Relaxed structures: BaTiO3

In BaTiO3, one O atom in 18 (next to 1 Ti) was replaced by Si or Ge. All runs used one cell of 30 atoms, in which the atoms and the lattice relaxed.

BaTiO3 (Pm), relaxed in PBEsol:
{"group": "Pm", "cell": {"a": 3.956, "b": 3.956, "c": 4.043, "beta": 90.0}, "sites": [["Ba", "1a", 0.0001, 0, 0.9941], ["O", "1a", 0.4998, 0, 0.5131], ["O", "1b", 0.4999, 0.5, 0.0238], ["O", "1b", 0.9997, 0.5, 0.5131], ["Ti", "1b", 0.5004, 0.5, 0.4789]]}

Si substituting for O (next to 1 Ti) in BaTiO3 (Pm), 1 in 18, relaxed in PBEsol:
30
Lattice="4.346 3.8763 -4.0021 4.346 -3.8763 -4.0021 -4.5537 0 -8.1981" pbc="T T T"
Ti 1.966 1.938 -14.044
Ba 4.491 0.044 -12.165
Si 2 -1.938 -12.15
O 2.001 1.938 -12.148
Ti 2.034 1.938 -10.255
O -0.622 -1.938 -10.167
O 2.314 -0.028 -10.15
O 6.45 0 -10.051
O 0.276 1.938 -10.129
Ti 2.633 -1.938 -9.863
Ba 0.145 -0.044 -8.163
O 2.089 -1.938 -8.064
Ba 4.277 0.135 -8.05
O 2.169 1.938 -8.048
Ba 8.409 -0.044 -7.936
Ti 5.92 -1.938 -6.237
O 0.112 -1.938 -6.127
O 4.11 -1.938 -6.144
O -2.032 0.028 -6.148
Ti 2.231 1.938 -6.117
Ti 1.978 -1.938 -5.982
O 2.104 0 -6.049
O 0.098 1.938 -5.955
O 4.096 1.938 -5.971
O 6.239 -0.028 -5.95
O 2.039 -1.938 -4.051
Ba -0.069 -0.135 -4.048
O 2.119 1.938 -4.034
Ba 4.063 0.044 -3.934
O 1.893 0.028 -1.948

Si substituting for O (next to 1 Ti) in BaTiO3 (Pm), 1 in 18, relaxed in r2SCAN:
30
Lattice="4.4366 3.8867 -4.0192 4.4366 -3.8867 -4.0192 -4.6799 0 -8.2671" pbc="T T T"
Ti 1.977 1.943 -14.123
Si 2.014 -1.943 -12.229
Ba 4.599 0.043 -12.232
O 2.011 1.943 -12.229
Ti 2.054 1.943 -10.333
O -0.712 -1.943 -10.241
O 2.392 -0.008 -10.201
O 0.307 1.943 -10.193
O 6.574 0 -10.106
Ti 2.702 -1.943 -9.936
Ba 0.163 -0.043 -8.213
O 2.147 -1.943 -8.139
Ba 4.357 0.134 -8.096
O 2.2 1.943 -8.085
Ba 8.549 -0.043 -7.978
Ti 6.01 -1.943 -6.256
O 0.163 -1.943 -6.177
O 4.198 -1.943 -6.165
O -2.045 0.008 -6.181
Ti 2.267 1.943 -6.161
O 2.138 0 -6.087
Ti 2.009 -1.943 -6.012
O 6.321 -0.008 -5.992
O 0.077 1.943 -6.009
O 4.113 1.943 -5.996
O 2.077 -1.943 -4.089
Ba -0.08 -0.134 -4.077
Ba 4.112 0.043 -3.959
O 2.128 1.943 -4.035
O 1.884 0.008 -1.973

Ge substituting for O (next to 1 Ti) in BaTiO3 (Pm), 1 in 18, relaxed in PBEsol:
30
Lattice="4.3642 3.8717 -3.9976 4.3642 -3.8717 -3.9976 -4.5931 0 -8.2206" pbc="T T T"
Ti 1.949 1.936 -14.055
Ge 1.992 -1.936 -12.162
Ba 4.519 0.044 -12.168
O 1.992 1.936 -12.162
Ti 2.034 1.936 -10.27
O -0.659 -1.936 -10.192
O 2.333 -0.023 -10.148
O 0.279 1.936 -10.135
O 6.47 0 -10.05
Ti 2.652 -1.936 -9.862
Ba 0.154 -0.044 -8.171
O 2.096 -1.936 -8.072
Ba 4.288 0.14 -8.051
O 2.172 1.936 -8.049
Ba 8.423 -0.045 -7.933
Ti 5.924 -1.936 -6.241
O -2.031 0.023 -6.151
O 0.117 -1.936 -6.138
O 4.114 -1.936 -6.143
O 2.106 0 -6.052
Ti 2.232 1.936 -6.124
Ti 1.98 -1.936 -5.982
O 6.244 -0.023 -5.955
O 0.098 1.936 -5.963
O 4.095 1.936 -5.967
O 2.04 -1.936 -4.055
Ba -0.076 -0.14 -4.054
O 2.116 1.936 -4.033
Ba 4.058 0.045 -3.935
O 1.879 0.023 -1.958

Ge substituting for O (next to 1 Ti) in BaTiO3 (Pm), 1 in 18, relaxed in r2SCAN:
30
Lattice="4.4475 3.8832 -4.0168 4.4475 -3.8832 -4.0168 -4.7066 0 -8.2884" pbc="T T T"
Ti 1.964 1.942 -14.141
Ge 2.008 -1.942 -12.243
Ba 4.616 0.043 -12.239
O 2.006 1.942 -12.246
Ti 2.052 1.942 -10.353
O -0.737 -1.942 -10.266
O 2.401 -0.004 -10.203
O 0.307 1.942 -10.204
O 6.586 0 -10.107
Ti 2.712 -1.942 -9.936
Ba 0.169 -0.043 -8.222
O 2.152 -1.942 -8.145
Ba 4.361 0.135 -8.099
O 2.199 1.942 -8.083
Ba 8.555 -0.043 -7.98
Ti 6.011 -1.942 -6.262
O 0.165 -1.942 -6.186
O 4.199 -1.942 -6.165
O -2.046 0.004 -6.187
Ti 2.267 1.942 -6.17
O 2.138 0 -6.09
Ti 2.009 -1.942 -6.012
O 6.322 -0.004 -5.998
O 0.076 1.942 -6.015
O 4.111 1.942 -5.996
O 2.075 -1.942 -4.096
Ba -0.086 -0.135 -4.083
Ba 4.107 0.043 -3.963
O 2.123 1.942 -4.035
O 1.874 0.004 -1.981

Ge substituting for O (next to 1 Ti) in BaTiO3 (Pm), 1 in 18, relaxed in r2SCANh:
30
Lattice="4.4474 3.8704 -4.0059 4.4474 -3.8704 -4.0059 -4.7134 0 -8.2736" pbc="T T T"
Ti 1.954 1.935 -14.108
Ge 2.003 -1.935 -12.216
Ba 4.619 0.042 -12.21
O 2.001 1.935 -12.219
Ti 2.051 1.935 -10.332
O -0.757 -1.935 -10.248
O 2.408 0 -10.177
O 0.315 1.935 -10.18
O 6.583 0 -10.082
Ti 2.714 -1.935 -9.915
Ba 0.171 -0.042 -8.204
O 2.156 -1.935 -8.131
Ba 4.359 0.137 -8.08
O 2.197 1.935 -8.059
Ba 8.548 -0.042 -7.959
O 0.174 -1.935 -6.175
Ti 6.004 -1.935 -6.245
O -2.039 0 -6.171
Ti 2.264 1.935 -6.156
O 4.2 -1.935 -6.148
O 2.136 0 -6.076
Ti 2.008 -1.935 -5.998
O 6.31 -0.001 -5.985
O 0.071 1.935 -6.005
O 4.098 1.935 -5.979
O 2.074 -1.935 -4.091
Ba -0.088 -0.137 -4.074
Ba 4.1 0.042 -3.953
O 2.115 1.935 -4.022
O 1.863 0.001 -1.979

Ge substituting for O (next to 1 Ti) in BaTiO3 (Pm), 1 in 18, relaxed in HSE06:
30
Lattice="4.4974 3.854 -3.9967 4.4974 -3.854 -3.9967 -4.8054 0 -8.2977" pbc="T T T"
Ti 1.938 1.927 -14.106
Ge 1.994 -1.927 -12.224
Ba 4.687 0.03 -12.194
O 1.991 1.927 -12.228
Ti 2.046 1.927 -10.355
O -0.835 -1.927 -10.281
O 2.449 0.011 -10.177
O 0.323 1.927 -10.175
O 6.645 0.001 -10.073
Ti 2.744 -1.927 -9.918
Ba 0.19 -0.03 -8.197
O 2.172 -1.927 -8.148
Ba 4.393 0.141 -8.074
Ba 8.603 -0.03 -7.957
O 2.205 1.927 -8.044
O 0.199 -1.927 -6.183
Ti 6.048 -1.927 -6.233
O -2.048 -0.011 -6.18
Ti 2.279 1.927 -6.157
O 4.247 -1.927 -6.142
O 2.147 -0.001 -6.076
Ti 2.013 -1.927 -5.995
O 6.341 0.011 -5.978
O 0.047 1.927 -6.01
O 4.094 1.927 -5.971
O 2.086 -1.927 -4.104
Ba -0.104 -0.141 -4.077
Ba 4.105 0.03 -3.961
O 2.122 1.927 -4.005
O 1.843 -0.011 -1.981
